Relaxed structures from a DFT study of interstitial Pt in In2O3 (Ia-3)

They can include metastable forms and reference structures, such as a clean host or a free molecule. Learned potentials proposed many of the starting structures, and made any amorphous part.

A periodic cell (In32O48Pt, charge +4), relaxed in DD-RSH-CAM:
81
Lattice="0 0 -10.1568 0 10.1568 0 10.1568 0 0" pbc="T T T"
O 3.279 1.315 -9.161
O 6.469 3.729 -9.176
O 1.401 6.413 -9.16
O 8.706 8.716 -9.169
Pt 1.23 1.228 -8.934
O 1.37 9.37 -8.883
O 6.415 1.003 -8.763
O 9.371 1.277 -8.793
O 1.001 3.276 -8.847
O 3.73 4.106 -8.753
O 8.824 5.97 -8.759
O 6.066 6.487 -8.807
O 4.129 8.734 -8.802
In 5.092 2.589 -7.908
In 10.085 7.518 -7.923
In 2.255 5.092 -7.573
In 7.25 5.084 -7.608
In 7.959 10.129 -7.602
In 3.077 10.009 -7.48
In 5.134 7.582 -7.254
In 10.01 2.682 -7.085
O 1.316 1.001 -6.885
O 3.759 6.051 -6.489
O 6.436 9.194 -6.498
O 4.107 1.409 -6.432
O 6.051 3.673 -6.405
O 8.761 4.182 -6.424
O 0.988 6.468 -6.433
O 9.194 8.744 -6.441
O 1.411 3.73 -6.056
O 6.512 6.427 -6.05
O 8.735 1.36 -6.034
O 3.74 8.761 -5.98
In 5.123 0.001 -5.053
In 2.59 2.254 -5.07
In 5.105 5.104 -5.058
In 2.555 7.25 -5.078
In 7.607 7.952 -5.07
In 10.096 10.136 -5.058
In 7.582 2.908 -5.029
In 0.002 5.11 -5.04
O 1.405 8.823 -4.192
O 6.488 1.355 -4.097
O 3.674 3.758 -4.112
O 8.733 6.425 -4.114
O 3.73 0.987 -3.694
O 1.003 1.4 -3.749
O 9.195 3.665 -3.727
O 6.427 4.112 -3.652
O 1.356 6.065 -3.675
O 4.113 6.511 -3.736
O 6.049 8.733 -3.737
O 8.802 9.184 -3.649
In 10.144 7.582 -2.958
In 5.085 2.554 -2.912
In 2.909 5.133 -2.581
In 7.953 5.092 -2.556
In 2.24 10.085 -2.644
In 7.205 10.144 -2.58
In 10.13 2.561 -2.205
In 5.093 7.606 -2.21
O 8.718 0.993 -1.457
O 4.183 3.739 -1.401
O 1.36 4.128 -1.428
O 6.426 6.049 -1.43
O 9.185 6.514 -1.361
O 0.994 8.705 -1.446
O 3.722 9.193 -1.418
O 5.971 1.404 -1.34
O 8.745 3.722 -0.97
O 3.665 6.435 -0.968
O 6.514 8.801 -0.978
O 1.28 1.37 -0.792
In 9.821 9.82 -0.342
In 2.683 3.076 -0.153
In 7.519 2.24 -0.078
In 10.137 5.104 -0.068
In 5.11 5.123 -0.005
In 7.583 7.204 -0.019
In 2.561 7.958 -0.033
In 5.104 10.095 -0.026

A periodic cell (In32O48Pt, charge +3, net moment 1 μB), relaxed in DD-RSH-CAM:
81
Lattice="0 0 -10.1568 0 10.1568 0 10.1568 0 0" pbc="T T T"
O 3.673 1.365 -9.218
O 6.478 3.747 -9.181
O 1.406 6.419 -9.156
O 8.729 8.743 -9.169
Pt 1.212 1.216 -8.887
O 9.119 1.417 -8.769
O 0.995 3.323 -8.828
O 3.723 4.14 -8.756
O 6.072 6.5 -8.806
O 4.126 8.715 -8.804
O 1.382 9.348 -8.829
O 6.418 0.984 -8.741
O 8.83 5.988 -8.749
In 5.094 2.563 -7.95
In 10.109 7.554 -7.928
In 7.934 0.001 -7.592
In 2.237 5.082 -7.578
In 7.244 5.09 -7.611
In 3.118 10.057 -7.524
In 5.123 7.587 -7.253
In 9.969 2.687 -7.106
O 1.307 0.991 -6.804
O 3.747 6.053 -6.485
O 6.427 9.193 -6.484
O 4.097 1.418 -6.41
O 6.04 3.666 -6.418
O 8.748 4.197 -6.415
O 0.986 6.483 -6.425
O 9.19 8.759 -6.441
O 1.388 3.73 -6.056
O 8.738 1.369 -5.996
O 6.504 6.43 -6.045
O 3.724 8.778 -5.996
In 2.572 2.245 -5.077
In 5.093 5.095 -5.067
In 2.557 7.259 -5.072
In 7.613 7.962 -5.071
In 10.125 10.148 -5.071
In 5.109 0.002 -5.043
In 7.578 2.914 -5.029
In 0.001 5.114 -5.037
O 1.412 8.824 -4.166
O 6.483 1.357 -4.104
O 3.667 3.752 -4.111
O 8.735 6.434 -4.103
O 3.733 0.991 -3.67
O 1.012 1.405 -3.731
O 9.199 3.672 -3.722
O 6.43 4.122 -3.654
O 1.357 6.064 -3.665
O 4.117 6.51 -3.731
O 6.056 8.741 -3.728
O 8.813 9.188 -3.652
In 5.097 2.555 -2.904
In 10.151 7.591 -2.941
In 7.229 0.003 -2.576
In 2.91 5.123 -2.568
In 2.238 10.101 -2.607
In 7.965 5.09 -2.541
In 10.151 2.568 -2.199
In 5.096 7.62 -2.199
O 8.772 1 -1.474
O 6.042 1.426 -1.354
O 4.189 3.737 -1.399
O 1.387 4.098 -1.406
O 6.436 6.062 -1.425
O 0.995 8.712 -1.415
O 3.732 9.193 -1.413
O 9.201 6.51 -1.347
O 8.761 3.731 -0.967
O 3.671 6.436 -0.97
O 6.528 8.818 -0.972
O 1.34 1.347 -0.774
In 9.845 9.862 -0.313
In 2.722 3.016 -0.121
In 7.569 2.232 -0.023
In 0 5.082 -0.038
In 5.111 5.126 -0.001
In 7.6 7.221 -0.011
In 2.572 7.956 -0.022
In 5.115 10.147 -0.02

A periodic cell (In32O48Pt, charge +2), relaxed in DD-RSH-CAM:
81
Lattice="0 0 -10.1568 0 10.1568 0 10.1568 0 0" pbc="T T T"
In 7.649 2.178 -10.136
O 3.647 1.322 -9.25
O 6.524 3.751 -9.153
O 1.423 6.425 -9.2
O 8.73 8.814 -9.188
O 6.08 6.478 -8.858
O 4.079 8.728 -8.865
O 9.161 1.394 -8.808
O 0.963 3.648 -8.819
O 3.722 4.141 -8.803
O 8.839 6.064 -8.776
O 1.33 9.191 -8.773
O 6.404 0.941 -8.736
In 5.055 2.562 -8.161
In 0.008 7.626 -7.997
In 2.816 0.039 -7.682
In 2.176 5.06 -7.652
In 7.349 5.088 -7.684
In 7.922 10.133 -7.604
In 5.025 7.499 -7.399
In 10.135 2.515 -7.309
O 3.774 1.832 -6.617
O 1.298 0.955 -6.499
O 8.79 4.11 -6.511
O 3.732 5.982 -6.504
O 0.958 6.491 -6.458
O 9.172 8.717 -6.452
O 6.396 8.962 -6.52
O 6.052 3.257 -6.336
O 3.531 8.723 -6.208
O 1.332 3.765 -6.076
O 6.495 6.254 -6.106
O 8.755 1.318 -6.045
Pt 5.177 1.807 -5.259
In 2.366 2.293 -5.055
In 0.003 5.109 -5.097
In 2.471 7.212 -5.112
In 7.696 7.848 -5.146
In 0.004 10.117 -5.101
In 7.821 2.92 -5.018
In 5.061 5.086 -5.039
In 4.981 9.452 -4.999
O 8.766 6.401 -4.117
O 1.44 8.807 -4.122
O 3.613 3.755 -4.022
O 3.927 0.845 -3.949
O 6.677 1.515 -3.91
O 4.104 6.568 -3.775
O 1.035 1.392 -3.697
O 9.278 3.69 -3.699
O 6.463 4.191 -3.674
O 1.338 6.06 -3.666
O 6.202 8.572 -3.672
O 8.836 9.168 -3.682
In 0.007 7.623 -2.886
In 5.215 2.701 -2.715
In 2.853 5.115 -2.524
In 8.001 5.098 -2.516
In 2.166 10.115 -2.54
In 7.329 10.122 -2.506
In 0.019 2.535 -2.156
In 5.093 7.57 -2.148
O 3.744 9.21 -1.502
O 8.828 0.967 -1.414
O 1.354 4.108 -1.409
O 6.438 6.036 -1.405
O 9.197 6.5 -1.361
O 0.97 8.734 -1.352
O 6.07 1.421 -1.296
O 4.113 3.701 -1.307
O 1.423 1.334 -0.982
O 8.743 3.725 -0.964
O 3.655 6.442 -0.992
O 6.494 8.806 -0.979
In 2.512 2.888 -0.012
In 0.013 5.082 -0.012
In 5.078 5.112 -0.005
In 7.648 7.286 -0.024
In 2.519 7.966 -0.026
In 5.078 10.129 -0.02
In 10.144 10.149 -0.003

A periodic cell (In32O48Pt, charge +4), relaxed in r2SCAN:
81
Lattice="0 0 -10.1568 0 10.1568 0 10.1568 0 0" pbc="T T T"
O 3.32 1.291 -9.173
O 6.478 3.733 -9.174
O 1.415 6.404 -9.162
O 8.687 8.727 -9.154
Pt 1.223 1.221 -8.94
O 0.989 3.317 -8.871
O 1.35 9.318 -8.853
O 9.319 1.308 -8.814
O 3.731 4.096 -8.757
O 6.062 6.502 -8.813
O 4.124 8.714 -8.797
O 6.406 1 -8.749
O 8.837 5.962 -8.746
In 5.078 2.574 -7.914
In 10.096 7.534 -7.921
In 2.249 5.078 -7.587
In 7.244 5.087 -7.61
In 7.945 10.136 -7.604
In 3.053 9.98 -7.458
In 5.135 7.578 -7.249
In 9.981 2.704 -7.108
O 1.292 0.988 -6.843
O 3.763 6.039 -6.505
O 6.423 9.202 -6.507
O 4.096 1.405 -6.432
O 6.039 3.656 -6.4
O 8.753 4.21 -6.421
O 0.989 6.477 -6.429
O 9.198 8.746 -6.432
O 1.406 3.73 -6.066
O 8.714 1.364 -6.039
O 6.526 6.421 -6.041
O 3.743 8.752 -5.952
In 10.106 -0.001 -5.07
In 2.575 2.248 -5.083
In 5.106 5.105 -5.057
In 2.553 7.243 -5.075
In 7.614 7.957 -5.07
In 5.124 0.005 -5.049
In 7.58 2.913 -5.028
In 0.006 5.113 -5.039
O 1.417 8.837 -4.201
O 6.504 1.35 -4.101
O 3.657 3.763 -4.123
O 8.723 6.422 -4.114
O 1 1.413 -3.758
O 3.734 0.989 -3.685
O 9.203 3.657 -3.74
O 1.351 6.062 -3.659
O 4.123 6.525 -3.741
O 6.049 8.722 -3.741
O 6.422 4.122 -3.637
O 8.813 9.203 -3.633
In 10.145 7.59 -2.959
In 5.088 2.553 -2.919
In 2.914 5.134 -2.583
In 7.958 5.093 -2.55
In 2.241 10.095 -2.628
In 7.204 10.144 -2.572
In 10.137 2.559 -2.218
In 5.094 7.613 -2.205
O 8.728 1.008 -1.477
O 4.211 3.741 -1.41
O 1.365 4.123 -1.448
O 6.423 6.049 -1.441
O 1.009 8.686 -1.435
O 3.731 9.198 -1.417
O 5.962 1.416 -1.327
O 9.204 6.529 -1.349
O 8.746 3.731 -0.965
O 3.657 6.422 -0.961
O 6.53 8.813 -0.959
O 1.31 1.349 -0.843
In 9.801 9.8 -0.361
In 2.705 3.053 -0.182
In 7.535 2.241 -0.068
In 0 5.092 -0.056
In 5.114 5.123 -0.001
In 7.591 7.203 -0.018
In 2.56 7.944 -0.027
In 5.092 10.106 -0.007

A periodic cell (In32O48Pt, charge +2), relaxed in DD-RSH-CAM:
81
Lattice="0 0 -10.1568 0 10.1568 0 10.1568 0 0" pbc="T T T"
In 2.604 7.894 -10.118
O 9.026 9.006 -9.313
O 3.658 1.326 -9.216
O 6.492 3.75 -9.189
O 1.421 6.376 -9.202
O 0.966 3.677 -8.839
O 3.729 4.082 -8.763
O 8.775 6.114 -8.765
O 6.06 6.501 -8.822
O 4.172 8.726 -8.835
O 6.375 0.992 -8.736
O 8.989 1.599 -8.642
Pt 0.181 0.099 -8.35
O 1.539 8.852 -8.324
In 5.057 2.571 -7.979
In 10.133 7.444 -7.863
In 2.231 5.056 -7.642
In 7.235 5.098 -7.622
In 3.083 10.134 -7.595
In 7.793 0.136 -7.456
In 5.09 7.59 -7.269
In 10.096 2.742 -7.237
O 1.258 0.974 -6.899
O 8.777 4.2 -6.467
O 3.741 6.042 -6.509
O 6.386 9.191 -6.456
O 4.075 1.446 -6.406
O 6.043 3.665 -6.432
O 0.998 6.41 -6.391
O 9.1 8.692 -6.402
O 8.753 1.385 -5.966
O 1.433 3.711 -6.047
O 6.488 6.432 -6.049
O 3.724 8.8 -6.016
In 2.606 2.27 -5.069
In 7.595 2.923 -5.059
In 5.091 5.092 -5.074
In 2.574 7.254 -5.097
In 10.117 10.139 -5.071
In 5.084 -0.001 -5.045
In 0.019 5.081 -5.047
In 7.603 7.931 -5.042
O 1.425 8.81 -4.174
O 6.484 1.359 -4.12
O 3.697 3.761 -4.093
O 8.744 6.416 -4.097
O 1.028 1.416 -3.903
O 9.195 3.688 -3.755
O 3.779 1.002 -3.679
O 6.439 4.119 -3.657
O 1.38 6.037 -3.666
O 4.122 6.501 -3.731
O 6.069 8.734 -3.715
O 8.853 9.182 -3.589
In 5.102 2.569 -2.87
In 0.034 7.549 -2.945
In 2.321 10.104 -2.657
In 7.226 0.014 -2.587
In 2.919 5.086 -2.531
In 7.965 5.085 -2.533
In 0.068 2.618 -2.309
In 5.104 7.597 -2.191
O 8.751 1.123 -1.585
O 6.057 1.415 -1.351
O 1.373 4.093 -1.439
O 6.431 6.049 -1.422
O 9.2 6.519 -1.35
O 1.13 8.609 -1.434
O 3.787 9.158 -1.429
O 4.11 3.652 -1.343
O 1.442 1.318 -1.194
O 8.761 3.758 -0.989
O 3.695 6.408 -0.967
O 6.581 8.822 -0.947
In 10.078 10.06 -0.704
In 5.099 0 -0.027
In 7.585 2.25 -0.035
In 2.525 2.844 -0.023
In 0.023 5.082 -0.04
In 5.081 5.066 -0.008
In 7.619 7.244 -0.041

A periodic cell (In32O48Pt, charge +3, atomic moments summing to 0.9 μB), relaxed in r2SCAN:
81
Lattice="0 0 -10.1568 0 10.1568 0 10.1568 0 0" pbc="T T T"
O 8.818 8.755 -9.292
O 3.617 1.347 -9.211
O 6.503 3.749 -9.175
O 1.446 6.417 -9.201
O 6.423 0.929 -8.754
O 9.209 1.403 -8.809
O 0.962 3.656 -8.827
O 3.7 4.176 -8.796
O 6.068 6.495 -8.811
O 4.111 8.737 -8.824
O 8.835 6.032 -8.727
O 1.348 9.191 -8.739
In 4.969 2.633 -8.176
In 0.042 7.586 -7.992
In 8.068 10.017 -7.812
In 2.181 5.083 -7.631
In 7.315 5.066 -7.633
In 2.872 10.143 -7.647
In 10.143 2.567 -7.308
In 5.037 7.572 -7.315
O 1.331 0.997 -6.501
O 8.808 4.093 -6.46
O 3.757 5.995 -6.503
O 9.177 8.733 -6.471
O 4.219 1.357 -6.444
O 6.056 3.39 -6.369
O 0.985 6.508 -6.432
O 6.41 9.341 -6.44
Pt 6.284 1.268 -6.286
O 8.434 1.304 -6.066
O 1.411 3.738 -6.063
O 6.496 6.419 -6.082
O 3.62 8.758 -6.083
In 0.038 5.123 -5.086
In 5.082 5.077 -5.056
In 2.523 7.222 -5.073
In 7.647 7.954 -5.085
In 10.149 10.13 -5.097
In 2.492 2.232 -5.046
In 7.774 3.021 -4.871
In 4.784 9.845 -4.749
O 3.673 3.731 -4.113
O 8.74 6.427 -4.127
O 1.442 8.823 -4.144
O 6.512 1.367 -4.023
O 0.905 1.423 -3.768
O 9.3 3.746 -3.667
O 4.127 6.519 -3.747
O 6.098 8.663 -3.694
O 8.822 9.191 -3.677
O 3.673 1.012 -3.625
O 6.447 4.159 -3.638
O 1.352 6.056 -3.647
In 5.086 2.569 -2.853
In 0.015 7.62 -2.888
In 2.885 5.089 -2.539
In 7.998 5.13 -2.499
In 2.14 10.147 -2.535
In 7.319 10.125 -2.487
In 0.016 2.543 -2.166
In 5.084 7.58 -2.152
O 3.744 9.191 -1.476
O 8.835 0.974 -1.409
O 1.346 4.121 -1.438
O 6.433 6.045 -1.417
O 0.981 8.724 -1.354
O 6.059 1.423 -1.332
O 4.12 3.663 -1.335
O 9.21 6.519 -1.342
O 1.44 1.346 -0.993
O 8.734 3.746 -0.956
O 3.653 6.421 -0.976
O 6.51 8.806 -0.951
In 0.052 0.006 -0.033
In 7.638 2.21 -0.01
In 2.505 2.908 -0.041
In 0.018 5.09 -0.013
In 5.085 5.115 -0.026
In 7.63 7.245 -0.013
In 2.541 7.955 -0.024
In 5.055 10.142 -0.041
